Relaxed structures: Nb5W

In Nb5W, a fraction x of the Nb atoms was replaced by Ta. Every composition used one cell of 6 atoms with 5 of these sites, and the atoms and the lattice relaxed.

Nb5W (Cmmm), relaxed in r2SCAN-L (VASP):
{"group": "Cmmm", "cell": {"a": 4.656, "b": 13.945, "c": 3.275}, "sites": [["Nb", "2a", 0, 0, 0], ["Nb", "4i", 0, 0.337, 0], ["Nb", "4j", 0, 0.1664, 0.5], ["W", "2c", 0, 0.5, 0.5]]}

Nb5W (Cmmm), relaxed in HSE06 (our DFT code):
{"group": "Cmmm", "cell": {"a": 4.48, "b": 14.264, "c": 3.274}, "sites": [["Nb", "2a", 0, 0, 0], ["Nb", "4i", 0, 0.3387, 0], ["Nb", "4j", 0, 0.1679, 0.5], ["W", "2c", 0, 0.5, 0.5]]}

Nb5W (Cmmm), relaxed in HSEsol (our DFT code):
{"group": "Cmmm", "cell": {"a": 4.463, "b": 14.112, "c": 3.251}, "sites": [["Nb", "2a", 0, 0, 0], ["Nb", "4i", 0, 0.3381, 0], ["Nb", "4j", 0, 0.1675, 0.5], ["W", "2c", 0, 0.5, 0.5]]}

Ta2Nb3W (Cmmm), relaxed in PBEsol (our DFT code):
{"group": "Cmmm", "cell": {"a": 4.644, "b": 13.719, "c": 3.237}, "sites": [["Nb", "2a", 0, 0, 0], ["Nb", "4j", 0, 0.1651, 0.5], ["Ta", "4i", 0, 0.336, 0], ["W", "2c", 0, 0.5, 0.5]]}

Ta2Nb3W (Cmmm), relaxed in HSE06 (our DFT code):
{"group": "Cmmm", "cell": {"a": 4.684, "b": 13.781, "c": 3.256}, "sites": [["Nb", "2a", 0, 0, 0], ["Nb", "4j", 0, 0.1651, 0.5], ["Ta", "4i", 0, 0.3367, 0], ["W", "2c", 0, 0.5, 0.5]]}

Ta3Nb2W (Cmmm), relaxed in PBEsol (our DFT code):
{"group": "Cmmm", "cell": {"a": 4.615, "b": 13.819, "c": 3.238}, "sites": [["Nb", "4j", 0, 0.1667, 0.5], ["Ta", "2a", 0, 0, 0], ["Ta", "4i", 0, 0.3371, 0], ["W", "2c", 0, 0.5, 0.5]]}

Ta3Nb2W (Cmmm), relaxed in r2SCAN-L (VASP):
{"group": "Cmmm", "cell": {"a": 4.656, "b": 13.992, "c": 3.273}, "sites": [["Nb", "4j", 0, 0.1672, 0.5], ["Ta", "2a", 0, 0, 0], ["Ta", "4i", 0, 0.3377, 0], ["W", "2c", 0, 0.5, 0.5]]}

Ta3Nb2W (Cmmm), relaxed in HSE06 (our DFT code):
{"group": "Cmmm", "cell": {"a": 4.636, "b": 13.947, "c": 3.26}, "sites": [["Nb", "4j", 0, 0.1686, 0.5], ["Ta", "2a", 0, 0, 0], ["Ta", "4i", 0, 0.3383, 0], ["W", "2c", 0, 0.5, 0.5]]}

Ta3Nb2W (Cmmm), relaxed in HSEsol (our DFT code):
{"group": "Cmmm", "cell": {"a": 4.602, "b": 13.827, "c": 3.242}, "sites": [["Nb", "4j", 0, 0.1683, 0.5], ["Ta", "2a", 0, 0, 0], ["Ta", "4i", 0, 0.3379, 0], ["W", "2c", 0, 0.5, 0.5]]}

Ta4NbW (Amm2), relaxed in PBEsol (our DFT code):
{"group": "Amm2", "cell": {"a": 3.241, "b": 4.615, "c": 13.828}, "sites": [["Nb", "2b", 0.5, 0, 0.8319], ["Ta", "2a", 0, 0, 0.338], ["Ta", "2a", 0, 0, 0.663], ["Ta", "2a", 0, 0, 0.999], ["Ta", "2b", 0.5, 0, 0.167], ["W", "2b", 0.5, 0, 0.5011]]}

Ta4NbW (Amm2), relaxed in HSE06 (our DFT code):
{"group": "Amm2", "cell": {"a": 3.256, "b": 4.639, "c": 14.002}, "sites": [["Nb", "2b", 0.5, 0, 0.8295], ["Ta", "2a", 0, 0, 0.3397], ["Ta", "2a", 0, 0, 0.6615], ["Ta", "2a", 0, 0, 0.9988], ["Ta", "2b", 0.5, 0, 0.1691], ["W", "2b", 0.5, 0, 0.5013]]}

Ta5W (Cmmm), relaxed in HSEsol (our DFT code):
{"group": "Cmmm", "cell": {"a": 4.608, "b": 13.915, "c": 3.237}, "sites": [["Ta", "2a", 0, 0, 0], ["Ta", "4i", 0, 0.3395, 0], ["Ta", "4j", 0, 0.1708, 0.5], ["W", "2c", 0, 0.5, 0.5]]}
